Relaxed structures: Mg2GeO4

Films of Mg2GeO4 with (010) faces were cut to different thicknesses. Each has the bulk's composition, and bare surfaces. Indices refer to the conventional cell of the ordered crystal (Pbam). The in-plane lattice was held at the bulk's, and all atoms relaxed.

The (010) surface of Mg2GeO4 (Pbam), 4.5 Å film, relaxed in HSE06:
7
Lattice="2.8973 0 0 0 5.0602 0 0 0 16.4463" pbc="T T F"
O 0 3.482 6.636
Mg 1.449 4.625 6.869
O 1.449 1.357 7.632
Ge 0 2.53 8.223
O 1.449 3.703 8.814
Mg 1.449 0.436 9.577
O 0 1.578 9.81

The (010) surface of Mg2GeO4 (Pbam), 4.5 Å film, relaxed in PBEsol:
7
Lattice="2.917 0 0 0 5.097 0 0 0 16.4463" pbc="T T F"
O 0 3.501 6.622
Mg 1.458 4.65 6.872
O 1.458 1.362 7.626
Ge 0 2.548 8.223
O 1.458 3.735 8.82
Mg 1.458 0.447 9.574
O 0 1.596 9.824

The (010) surface of Mg2GeO4 (Pbam), 4.5 Å film, relaxed in r2SCAN:
7
Lattice="2.9055 0 0 0 5.0707 0 0 0 16.4463" pbc="T T F"
O 0 3.488 6.633
Mg 1.453 4.633 6.867
O 1.453 1.358 7.631
Ge 0 2.535 8.223
O 1.453 3.713 8.816
Mg 1.453 0.438 9.579
O 0 1.582 9.814

The (010) surface of Mg2GeO4 (Pbam), 9.0 Å film, relaxed in HSE06:
14
Lattice="2.8973 0 0 0 5.0602 0 0 0 20.9395" pbc="T T F"
O 0 3.571 6.61
Mg 1.449 4.68 6.953
O 1.449 1.435 7.529
Ge 0 2.508 8.083
O 1.449 3.666 8.828
O 0 1.63 9.764
Mg 1.449 0.22 10.122
Mg 1.449 2.75 10.817
O 0 4.16 11.176
O 1.449 1.136 12.112
Ge 0 5.038 12.857
O 1.449 3.966 13.41
Mg 1.449 2.15 13.987
O 0 1.041 14.33

The (010) surface of Mg2GeO4 (Pbam), 9.0 Å film, relaxed in PBEsol:
14
Lattice="2.917 0 0 0 5.097 0 0 0 20.9395" pbc="T T F"
O 0 3.589 6.594
Mg 1.458 4.704 6.96
O 1.458 1.436 7.532
Ge 0 2.526 8.083
O 1.458 3.698 8.832
O 0 1.652 9.777
Mg 1.458 0.235 10.113
Mg 1.458 2.784 10.827
O 0 4.201 11.162
O 1.458 1.149 12.108
Ge 0 5.074 12.857
O 1.458 3.984 13.408
Mg 1.458 2.155 13.979
O 0 1.04 14.346

The (010) surface of Mg2GeO4 (Pbam), 9.0 Å film, relaxed in r2SCAN:
14
Lattice="2.9055 0 0 0 5.0707 0 0 0 20.9395" pbc="T T F"
O 0 3.577 6.606
Mg 1.453 4.687 6.955
O 1.453 1.436 7.529
Ge 0 2.513 8.082
O 1.453 3.677 8.831
O 0 1.634 9.767
Mg 1.453 0.224 10.121
Mg 1.453 2.759 10.819
O 0 4.17 11.172
O 1.453 1.142 12.109
Ge 0 5.048 12.857
O 1.453 3.971 13.411
Mg 1.453 2.152 13.985
O 0 1.041 14.333

The (010) surface of Mg2GeO4 (Pbam), 13.5 Å film, relaxed in HSE06:
21
Lattice="2.8973 0 0 0 5.0602 0 0 0 25.4326" pbc="T T F"
O 0 3.475 6.542
Mg 1.449 4.588 6.879
O 1.449 1.34 7.475
Ge 0 2.421 8.024
O 1.449 3.58 8.757
O 0 1.551 9.703
Mg 1.449 0.138 10.02
Mg 1.449 2.669 10.791
O 0 4.077 11.111
O 1.449 1.049 12.015
Ge 0 0 12.716
O 1.449 4.011 13.418
O 0 0.983 14.322
Mg 1.449 2.391 14.641
Mg 1.449 4.922 15.412
O 0 3.509 15.729
O 1.449 1.48 16.675
Ge 0 2.639 17.409
O 1.449 3.72 17.957
Mg 1.449 0.472 18.553
O 0 1.585 18.89

The (010) surface of Mg2GeO4 (Pbam), 13.5 Å film, relaxed in PBEsol:
21
Lattice="2.917 0 0 0 5.097 0 0 0 25.4326" pbc="T T F"
O 0 3.491 6.529
Mg 1.458 4.611 6.889
O 1.458 1.338 7.487
Ge 0 2.44 8.03
O 1.458 3.613 8.763
O 0 1.579 9.725
Mg 1.458 0.158 10.011
Mg 1.458 2.707 10.808
O 0 4.124 11.094
O 1.458 1.071 12.024
Ge 0 0 12.716
O 1.458 4.026 13.409
O 0 0.973 14.339
Mg 1.458 2.39 14.625
Mg 1.458 4.939 15.422
O 0 3.518 15.708
O 1.458 1.484 16.669
Ge 0 2.657 17.403
O 1.458 3.759 17.946
Mg 1.458 0.486 18.544
O 0 1.606 18.903

The (010) surface of Mg2GeO4 (Pbam), 13.5 Å film, relaxed in r2SCAN:
21
Lattice="2.9055 0 0 0 5.0707 0 0 0 25.4326" pbc="T T F"
O 0 3.481 6.539
Mg 1.453 4.595 6.882
O 1.453 1.34 7.478
Ge 0 2.427 8.026
O 1.453 3.593 8.761
O 0 1.559 9.71
Mg 1.453 0.144 10.018
Mg 1.453 2.68 10.796
O 0 4.09 11.106
O 1.453 1.057 12.016
Ge 0 0 12.716
O 1.453 4.014 13.416
O 0 0.98 14.327
Mg 1.453 2.39 14.636
Mg 1.453 4.927 15.414
O 0 3.512 15.723
O 1.453 1.478 16.672
Ge 0 2.643 17.407
O 1.453 3.73 17.955
Mg 1.453 0.476 18.55
O 0 1.59 18.893

The (010) surface of Mg2GeO4 (Pbam), 18.0 Å film, relaxed in HSE06:
28
Lattice="2.8973 0 0 0 5.0602 0 0 0 29.9257" pbc="T T F"
O 0 3.521 6.48
Mg 1.449 4.634 6.817
O 1.449 1.386 7.414
Ge 0 2.468 7.962
O 1.449 3.626 8.695
O 0 1.598 9.642
Mg 1.449 0.185 9.959
Mg 1.449 2.715 10.729
O 0 4.124 11.047
O 1.449 1.096 11.956
Ge 0 0.042 12.656
O 1.449 4.051 13.35
O 0 1.019 14.259
Mg 1.449 2.427 14.544
Mg 1.449 4.957 15.382
O 0 3.549 15.667
O 1.449 1.521 16.576
Ge 0 2.572 17.27
O 1.449 3.626 17.969
O 0 1.594 18.879
Mg 1.449 0.185 19.197
Mg 1.449 2.715 19.967
O 0 4.128 20.284
O 1.449 1.096 21.231
Ge 0 4.998 21.964
O 1.449 3.916 22.512
Mg 1.449 2.104 23.108
O 0 0.991 23.446

The (010) surface of Mg2GeO4 (Pbam), 18.0 Å film, relaxed in PBEsol:
28
Lattice="2.917 0 0 0 5.097 0 0 0 29.9257" pbc="T T F"
O 0 3.538 6.473
Mg 1.458 4.658 6.833
O 1.458 1.384 7.433
Ge 0 2.488 7.975
O 1.458 3.66 8.707
O 0 1.627 9.671
Mg 1.458 0.206 9.954
Mg 1.458 2.754 10.753
O 0 4.174 11.034
O 1.458 1.12 11.975
Ge 0 0.039 12.661
O 1.458 4.062 13.341
O 0 1.001 14.284
Mg 1.458 2.42 14.527
Mg 1.458 4.969 15.399
O 0 3.55 15.642
O 1.458 1.513 16.584
Ge 0 2.588 17.264
O 1.458 3.668 17.951
O 0 1.625 18.892
Mg 1.458 0.206 19.173
Mg 1.458 2.754 19.972
O 0 4.176 20.255
O 1.458 1.111 21.219
Ge 0 5.036 21.951
O 1.458 3.933 22.492
Mg 1.458 2.109 23.093
O 0 0.989 23.452

The (010) surface of Mg2GeO4 (Pbam), 18.0 Å film, relaxed in r2SCAN:
28
Lattice="2.9055 0 0 0 5.0707 0 0 0 29.9257" pbc="T T F"
O 0 3.526 6.479
Mg 1.453 4.641 6.822
O 1.453 1.386 7.418
Ge 0 2.473 7.966
O 1.453 3.639 8.7
O 0 1.605 9.65
Mg 1.453 0.19 9.958
Mg 1.453 2.726 10.736
O 0 4.138 11.043
O 1.453 1.104 11.961
Ge 0 0.041 12.658
O 1.453 4.052 13.349
O 0 1.014 14.266
Mg 1.453 2.424 14.538
Mg 1.453 4.959 15.387
O 0 3.549 15.659
O 1.453 1.517 16.577
Ge 0 2.576 17.268
O 1.453 3.64 17.965
O 0 1.602 18.882
Mg 1.453 0.191 19.19
Mg 1.453 2.726 19.967
O 0 4.141 20.275
O 1.453 1.103 21.226
Ge 0 5.009 21.96
O 1.453 3.921 22.507
Mg 1.453 2.105 23.104
O 0 0.991 23.447
